Relaxed structures: TaWN2

One point defect at a time was put into strained TaWN2: W-on-Ta antisite; W vacancy. The perfect cell has 36 atoms. Its lattice was held, and the atoms relaxed.

TaWN2 (P3m1), under -1.2% of biaxial strain in the (0001) plane, relaxed in PBEsol (VASP):
{"group": "P3m1", "cell": {"a": 2.852, "c": 5.785}, "sites": [["N", "1b", "1/3", "2/3", 0.2467], ["N", "1b", "1/3", "2/3", 0.7535], ["Ta", "1a", 0, 0, 0.5], ["W", "1a", 0, 0, 0.9999]]}

A neutral W-on-Ta antisite in TaWN2 (P3m1), under -1.2% of biaxial strain in the (0001) plane, 36-atom cell, relaxed in PBEsol (VASP):
{"group": "R3m", "cell": {"a": 8.557, "c": 17.356}, "sites": [["N", "9b", 0.1107, 0.5554, 0.0826], ["N", "9b", 0.1108, 0.2215, 0.0825], ["N", "9b", 0.1108, 0.5554, 0.2504], ["N", "9b", 0.1108, 0.5554, 0.4154], ["N", "9b", 0.1108, 0.5554, 0.5845], ["N", "9b", 0.1109, 0.2218, 0.2511], ["Ta", "3a", 0, 0, 0.4999], ["Ta", "3a", 0, 0, 0.8333], ["Ta", "18c", 0.0001, 0.3321, 0.1667], ["W", "3a", 0, 0, 0.0003], ["W", "3a", 0, 0, 0.1669], ["W", "3a", 0, 0, 0.3336], ["W", "3a", 0, 0, 0.6663], ["W", "18c", 0.0001, 0.3333, 0.3333]]}

A neutral W vacancy in TaWN2 (P3m1), under -1.2% of biaxial strain in the (0001) plane, 36-atom cell, relaxed in PBEsol (VASP):
{"group": "R3m", "cell": {"a": 8.557, "c": 17.356}, "sites": [["N", "9b", 0.105, 0.5525, 0.7499], ["N", "9b", 0.1052, 0.5526, 0.5831], ["N", "9b", 0.1096, 0.2191, 0.4148], ["N", "9b", 0.1096, 0.5548, 0.4144], ["N", "9b", 0.1099, 0.2197, 0.2507], ["N", "9b", 0.1102, 0.5551, 0.2537], ["Ta", "3a", 0, 0, 0.16], ["Ta", "3a", 0, 0, 0.5012], ["Ta", "3a", 0, 0, 0.8389], ["Ta", "18c", 0.0007, 0.3349, 0.8333], ["W", "3a", 0, 0, 0.332], ["W", "3a", 0, 0, 0.6683], ["W", "18c", 0.0006, 0.3351, 0.6667]]}
